Relaxed structures: LaAlO3

In LaAlO3, one La atom in 8 was replaced by Sc, Ce or Lu. All runs used one cell of 40 atoms, in which the atoms and the lattice relaxed.

LaAlO3 (R-3c), relaxed in N12 (VASP):
{"group": "R-3c", "cell": {"a": 5.318, "c": 12.993}, "sites": [["Al", "6b", 0, 0, 0], ["La", "6a", 0, 0, 0.25], ["O", "18e", 0, 0.4702, 0.75]]}

LaAlO3 (R-3c), relaxed in r2SCAN+rVV10 (our DFT code):
{"group": "R-3c", "cell": {"a": 5.355, "c": 13.081}, "sites": [["Al", "6b", 0, 0, 0], ["La", "6a", 0, 0, 0.25], ["O", "18e", 0, 0.4721, 0.75]]}

LaAlO3 (R-3c), relaxed in revPBE0+SOC (our DFT code):
{"group": "R-3c", "cell": {"a": 5.383, "c": 13.126}, "sites": [["Al", "6b", 0, 0, 0], ["La", "6a", 0, 0, 0.25], ["O", "18e", 0, 0.4634, 0.75]]}

Sc substituting for La in LaAlO3 (R-3c), 1 in 8, relaxed in HSE06 (our DFT code) (doubtful: the result may have an error that comes from the set-up or the analysis):
{"group": "R3", "cell": {"a": 10.68, "c": 13.067}, "sites": [["Al", "3a", 0, 0, 0.4982], ["Al", "3a", 0, 0, 0.9958], ["Al", "9b", 0.006, 0.5022, 0.9992], ["Al", "9b", 0.1681, 0.3373, 0.8337], ["La", "3a", 0, 0, 0.7482], ["La", "9b", 0.0035, 0.4994, 0.2495], ["La", "9b", 0.1701, 0.3417, 0.0814], ["O", "9b", 0.0006, 0.2313, 0.751], ["O", "9b", 0.0026, 0.7921, 0.2468], ["O", "9b", 0.0035, 0.7279, 0.7472], ["O", "9b", 0.0592, 0.8907, 0.9166], ["O", "9b", 0.0608, 0.3913, 0.9192], ["O", "9b", 0.0685, 0.1708, 0.423], ["O", "9b", 0.1585, 0.0532, 0.0876], ["O", "9b", 0.1688, 0.1031, 0.585], ["Sc", "3a", 0, 0, 0.2114]]}

Sc substituting for La in LaAlO3 (R-3c), 1 in 8, relaxed in PBEsol (our DFT code) (doubtful: the result may have an error that comes from the set-up or the analysis):
{"group": "R3", "cell": {"a": 10.67, "c": 13.046}, "sites": [["Al", "3a", 0, 0, 0.4983], ["Al", "3a", 0, 0, 0.9959], ["Al", "9b", 0.0058, 0.5022, 0.9992], ["Al", "9b", 0.1683, 0.3372, 0.8335], ["La", "3a", 0, 0, 0.7482], ["La", "9b", 0.0033, 0.4993, 0.2495], ["La", "9b", 0.1697, 0.3413, 0.0815], ["O", "9b", 0.0006, 0.2308, 0.7507], ["O", "9b", 0.0026, 0.7929, 0.2466], ["O", "9b", 0.0033, 0.7274, 0.747], ["O", "9b", 0.0589, 0.8903, 0.9163], ["O", "9b", 0.0602, 0.3908, 0.9189], ["O", "9b", 0.0679, 0.1709, 0.4229], ["O", "9b", 0.1587, 0.0531, 0.0873], ["O", "9b", 0.1687, 0.1036, 0.5848], ["Sc", "3a", 0, 0, 0.2126]]}

Sc substituting for La in LaAlO3 (R-3c), 1 in 8, relaxed in r2SCAN (our DFT code) (doubtful: the result may have an error that comes from the set-up or the analysis):
{"group": "R3", "cell": {"a": 10.7, "c": 13.101}, "sites": [["Al", "3a", 0, 0, 0.498], ["Al", "3a", 0, 0, 0.9963], ["Al", "9b", 0.006, 0.5022, 0.9992], ["Al", "9b", 0.1681, 0.3372, 0.8337], ["La", "3a", 0, 0, 0.7482], ["La", "9b", 0.0032, 0.4992, 0.2495], ["La", "9b", 0.17, 0.3412, 0.0816], ["O", "9b", 0.0007, 0.2327, 0.7507], ["O", "9b", 0.0024, 0.79, 0.247], ["O", "9b", 0.0032, 0.7292, 0.7475], ["O", "9b", 0.0609, 0.8924, 0.9168], ["O", "9b", 0.0619, 0.3927, 0.9188], ["O", "9b", 0.069, 0.1704, 0.4224], ["O", "9b", 0.1586, 0.0551, 0.0878], ["O", "9b", 0.1686, 0.1022, 0.5848], ["Sc", "3a", 0, 0, 0.2127]]}

Sc substituting for La in LaAlO3 (R-3c), 1 in 8, relaxed in N12 (VASP) (doubtful: the result may have an error that comes from the set-up or the analysis):
{"group": "R3", "cell": {"a": 10.601, "c": 12.988}, "sites": [["Al", "3a", 0, 0, 0.4982], ["Al", "3a", 0, 0, 0.9959], ["Al", "9b", 0.0063, 0.5023, 0.9992], ["Al", "9b", 0.1682, 0.3376, 0.8337], ["La", "3a", 0, 0, 0.7481], ["La", "9b", 0.0029, 0.4992, 0.2495], ["La", "9b", 0.17, 0.3413, 0.0815], ["O", "9b", 0.0006, 0.2327, 0.7508], ["O", "9b", 0.0023, 0.7902, 0.247], ["O", "9b", 0.0032, 0.729, 0.7474], ["O", "9b", 0.0609, 0.8923, 0.9166], ["O", "9b", 0.0618, 0.3927, 0.9188], ["O", "9b", 0.0689, 0.1704, 0.4226], ["O", "9b", 0.1586, 0.055, 0.0876], ["O", "9b", 0.1687, 0.1024, 0.5849], ["Sc", "3a", 0, 0, 0.2129]]}

Sc substituting for La in LaAlO3 (R-3c), 1 in 8, relaxed in r2SCAN+rVV10 (our DFT code) (doubtful: the result may have an error that comes from the set-up or the analysis):
{"group": "R3", "cell": {"a": 10.675, "c": 13.067}, "sites": [["Al", "3a", 0, 0, 0.4979], ["Al", "3a", 0, 0, 0.9965], ["Al", "9b", 0.0058, 0.5021, 0.9992], ["Al", "9b", 0.1681, 0.3372, 0.8337], ["La", "3a", 0, 0, 0.7482], ["La", "9b", 0.003, 0.4992, 0.2495], ["La", "9b", 0.1698, 0.3409, 0.0816], ["O", "9b", 0.0006, 0.2331, 0.7506], ["O", "9b", 0.0023, 0.7896, 0.2471], ["O", "9b", 0.003, 0.7297, 0.7476], ["O", "9b", 0.0615, 0.893, 0.9168], ["O", "9b", 0.0622, 0.3932, 0.9186], ["O", "9b", 0.0691, 0.1702, 0.4221], ["O", "9b", 0.1588, 0.0558, 0.0877], ["O", "9b", 0.1686, 0.1019, 0.5847], ["Sc", "3a", 0, 0, 0.2139]]}

Sc substituting for La in LaAlO3 (R-3c), 1 in 8, relaxed in revPBE0+SOC (our DFT code) (doubtful: the result may have an error that comes from the set-up or the analysis):
{"group": "R3", "cell": {"a": 10.728, "c": 13.13}, "sites": [["Al", "3a", 0, 0, 0.4982], ["Al", "3a", 0, 0, 0.9956], ["Al", "9b", 0.0062, 0.5022, 0.9992], ["Al", "9b", 0.1681, 0.3373, 0.8337], ["La", "3a", 0, 0, 0.7482], ["La", "9b", 0.0038, 0.4995, 0.2495], ["La", "9b", 0.1702, 0.3418, 0.0813], ["O", "9b", 0.0006, 0.2307, 0.7511], ["O", "9b", 0.0027, 0.7927, 0.2467], ["O", "9b", 0.0037, 0.7272, 0.7471], ["O", "9b", 0.0583, 0.8899, 0.9166], ["O", "9b", 0.0603, 0.3905, 0.9195], ["O", "9b", 0.068, 0.1709, 0.4231], ["O", "9b", 0.1584, 0.0523, 0.0876], ["O", "9b", 0.1689, 0.1036, 0.585], ["Sc", "3a", 0, 0, 0.2107]]}

Lu substituting for La in LaAlO3 (R-3c), 1 in 8, relaxed in HSE06 (our DFT code):
40
Lattice="-5.3471 -3.087 4.3426 -5.3458 3.086 -4.3417 -0.0002 -6.1743 -4.343" pbc="T T T"
Al -5.348 -3.087 -8.663
Al -7.997 -4.611 -6.513
Al -2.704 -4.617 -6.514
Al -5.345 -0.03 -6.513
O -6.521 -5.097 -5.419
O -3.017 -3.092 -5.424
O -6.508 -1.055 -5.415
Lu -5.349 -3.08 -5.231
Al -5.346 -6.15 -4.354
Al -8.005 -1.556 -4.352
Al -2.696 -1.55 -4.353
O -1.447 -6.78 -3.287
O -6.789 -6.74 -3.251
La -2.648 -4.651 -3.251
O -10.498 -4.631 -3.269
O -5.106 -4.591 -3.304
O -6.769 -2.548 -3.312
O -1.466 -2.508 -3.251
O -4.171 -2.128 -3.312
O -4.106 2.136 -3.281
La -8.055 -4.643 -3.25
O -7.795 -0.018 -3.241
La -5.344 0.036 -3.249
Al -5.349 -3.086 -2.174
O -6.59 -8.298 -1.094
La -5.331 -6.187 -1.089
O -2.909 -6.157 -1.114
O -6.576 -4.066 -1.097
O -9.232 -3.657 -1.104
O -3.886 -3.653 -1.096
La -8.045 -1.549 -1.086
O -5.587 -1.529 -1.102
La -2.67 -1.52 -1.088
O -0.208 -1.548 -1.101
O -9.244 0.604 -1.089
O -3.902 0.565 -1.104
O -4.114 -5.23 1.069
O -7.818 -3.089 1.077
La -5.349 -3.086 1.088
O -4.116 -0.949 1.072

Lu substituting for La in LaAlO3 (R-3c), 1 in 8, relaxed in PBEsol (our DFT code):
40
Lattice="-5.3433 -3.0847 4.3367 -5.3408 3.0828 -4.3349 -0.0003 -6.1694 -4.3372" pbc="T T T"
Al -5.343 -3.085 -8.652
Al -7.99 -4.609 -6.504
Al -2.701 -4.614 -6.505
Al -5.34 -0.03 -6.504
O -6.508 -5.077 -5.409
O -3.031 -3.09 -5.418
O -6.495 -1.063 -5.404
Lu -5.346 -3.076 -5.213
Al -5.342 -6.145 -4.347
Al -7.998 -1.555 -4.345
Al -2.693 -1.55 -4.346
O -1.451 -6.774 -3.29
O -10.485 -4.631 -3.26
O -5.093 -4.587 -3.298
O -6.765 -2.556 -3.31
O -4.172 -2.121 -3.308
O -4.103 2.125 -3.283
O -6.787 -6.73 -3.246
La -8.05 -4.64 -3.245
La -2.645 -4.65 -3.248
O -1.467 -2.514 -3.247
O -7.783 -0.022 -3.23
La -5.339 0.036 -3.244
Al -5.345 -3.084 -2.168
O -6.582 -8.284 -1.092
La -5.326 -6.182 -1.089
O -2.915 -6.149 -1.116
O -6.568 -4.07 -1.094
O -9.221 -3.645 -1.1
O -3.879 -3.642 -1.091
La -8.039 -1.548 -1.084
O -5.592 -1.526 -1.101
La -2.668 -1.518 -1.087
O -0.213 -1.544 -1.105
O -9.233 0.6 -1.085
O -3.894 0.556 -1.102
O -4.114 -5.223 1.066
O -7.803 -3.089 1.079
La -5.344 -3.084 1.087
O -4.117 -0.957 1.07

Lu substituting for La in LaAlO3 (R-3c), 1 in 8, relaxed in r2SCAN (our DFT code):
40
Lattice="-5.3564 -3.0924 4.3548 -5.3543 3.0908 -4.3534 -0.0004 -6.1856 -4.3559" pbc="T T T"
Al -5.357 -3.093 -8.684
Al -8.008 -4.619 -6.531
Al -2.71 -4.625 -6.532
Al -5.353 -0.033 -6.53
O -6.532 -5.11 -5.437
O -3.014 -3.097 -5.442
O -6.522 -1.048 -5.428
Lu -5.357 -3.083 -5.245
Al -5.354 -6.159 -4.367
Al -8.017 -1.561 -4.365
Al -2.702 -1.554 -4.366
O -6.797 -6.766 -3.265
O -1.445 -6.805 -3.299
La -8.068 -4.651 -3.26
La -2.653 -4.66 -3.262
O -10.53 -4.647 -3.269
O -5.131 -4.599 -3.314
O -6.772 -2.542 -3.325
O -1.461 -2.502 -3.261
O -4.173 -2.148 -3.327
La -5.354 0.035 -3.258
O -4.111 2.149 -3.285
O -7.824 -0.02 -3.247
Al -5.358 -3.092 -2.183
O -6.606 -8.321 -1.097
La -5.339 -6.197 -1.094
O -2.899 -6.167 -1.118
O -6.594 -4.059 -1.1
O -9.255 -3.674 -1.105
O -3.899 -3.672 -1.1
La -8.058 -1.554 -1.089
O -5.581 -1.53 -1.108
La -2.675 -1.523 -1.091
O -0.194 -1.549 -1.107
O -9.263 0.617 -1.087
O -3.911 0.578 -1.102
O -4.114 -5.255 1.07
O -7.847 -3.097 1.083
La -5.357 -3.092 1.092
O -4.118 -0.94 1.078

Lu substituting for La in LaAlO3 (R-3c), 1 in 8, relaxed in N12 (VASP):
40
Lattice="-5.3078 -3.0646 4.3137 -5.3074 3.0642 -4.3135 -0.0001 -6.129 -4.3139" pbc="T T T"
Al -5.31 -3.062 -8.603
Al -7.94 -4.575 -6.469
Al -2.685 -4.584 -6.469
Al -5.305 -0.029 -6.469
O -6.477 -5.077 -5.392
O -2.978 -3.066 -5.392
O -6.471 -1.042 -5.39
Lu -5.308 -3.062 -5.305
Al -5.306 -6.101 -4.325
Al -7.944 -1.547 -4.325
Al -2.681 -1.539 -4.325
O -5.097 -4.564 -3.277
O -6.716 -2.499 -3.279
O -4.119 -2.129 -3.281
O -6.739 -6.708 -3.236
O -1.421 -6.716 -3.232
O -10.419 -4.607 -3.228
La -7.977 -4.598 -3.235
La -2.647 -4.605 -3.235
O -1.441 -2.477 -3.234
O -7.752 -0.005 -3.233
La -5.306 0.015 -3.234
O -4.093 2.132 -3.228
Al -5.311 -3.062 -2.175
O -6.544 -8.244 -1.081
La -5.296 -6.133 -1.081
O -2.878 -6.122 -1.09
O -6.539 -4.017 -1.089
O -9.176 -3.638 -1.088
O -3.867 -3.648 -1.091
La -7.976 -1.54 -1.08
O -5.523 -1.519 -1.092
La -2.657 -1.515 -1.081
O -0.204 -1.54 -1.081
O -9.179 0.598 -1.078
O -3.874 0.575 -1.086
O -4.077 -5.198 1.07
O -7.777 -3.065 1.073
La -5.309 -3.063 1.079
O -4.08 -0.928 1.072

Lu substituting for La in LaAlO3 (R-3c), 1 in 8, relaxed in r2SCAN+rVV10 (our DFT code):
40
Lattice="-5.3438 -3.0852 4.3429 -5.3418 3.0835 -4.3416 -0.0005 -6.1708 -4.3438" pbc="T T T"
Al -5.345 -3.086 -8.66
Al -7.991 -4.609 -6.513
Al -2.703 -4.615 -6.513
Al -5.341 -0.031 -6.512
O -6.519 -5.103 -5.423
O -3.001 -3.087 -5.43
O -6.512 -1.04 -5.415
Lu -5.345 -3.075 -5.262
Al -5.342 -6.145 -4.355
Al -7.998 -1.557 -4.353
Al -2.695 -1.551 -4.354
O -6.779 -6.758 -3.258
O -1.437 -6.787 -3.281
La -8.044 -4.637 -3.253
O -5.127 -4.592 -3.302
La -2.652 -4.646 -3.255
O -6.753 -2.528 -3.316
O -1.451 -2.492 -3.256
O -4.156 -2.15 -3.317
La -5.341 0.029 -3.251
O -4.104 2.147 -3.269
O -10.506 -4.642 -3.25
O -7.812 -0.018 -3.24
Al -5.346 -3.084 -2.181
O -6.591 -8.304 -1.092
La -5.328 -6.179 -1.091
O -2.888 -6.154 -1.113
O -6.584 -4.042 -1.097
O -9.238 -3.668 -1.098
O -3.895 -3.67 -1.096
La -8.036 -1.551 -1.086
O -5.56 -1.526 -1.106
La -2.671 -1.521 -1.088
O -0.191 -1.545 -1.102
O -9.244 0.617 -1.082
O -3.903 0.582 -1.096
O -4.102 -5.247 1.069
O -7.833 -3.09 1.082
La -5.345 -3.084 1.088
O -4.106 -0.934 1.075

Lu substituting for La in LaAlO3 (R-3c), 1 in 8, relaxed in revPBE0+SOC (our DFT code):
40
Lattice="-5.3713 -3.1011 4.3638 -5.3706 3.1006 -4.3633 -0.0001 -6.2024 -4.364" pbc="T T T"
Al -5.373 -3.1 -8.705
Al -8.033 -4.63 -6.545
Al -2.718 -4.637 -6.546
Al -5.369 -0.031 -6.545
O -6.549 -5.115 -5.445
O -3.039 -3.109 -5.446
O -6.531 -1.07 -5.443
Lu -5.373 -3.098 -5.235
Al -5.37 -6.178 -4.375
Al -8.041 -1.563 -4.374
Al -2.709 -1.557 -4.374
O -6.822 -6.761 -3.263
O -1.457 -6.805 -3.305
La -8.095 -4.665 -3.264
La -2.657 -4.674 -3.265
O -10.54 -4.644 -3.298
O -5.119 -4.607 -3.325
O -6.805 -2.567 -3.326
O -1.479 -2.524 -3.262
O -4.196 -2.127 -3.327
O -7.821 -0.017 -3.259
La -5.369 0.04 -3.264
O -4.125 2.144 -3.302
Al -5.373 -3.099 -2.182
O -6.619 -8.334 -1.102
La -5.356 -6.218 -1.093
O -2.93 -6.186 -1.118
O -6.6 -4.095 -1.103
O -9.269 -3.67 -1.115
O -3.897 -3.663 -1.103
La -8.083 -1.555 -1.092
O -0.215 -1.559 -1.105
O -5.623 -1.537 -1.105
La -2.681 -1.525 -1.093
O -9.284 0.6 -1.099
O -3.919 0.56 -1.114
O -4.137 -5.243 1.075
O -7.847 -3.101 1.078
La -5.373 -3.099 1.094
O -4.138 -0.958 1.077
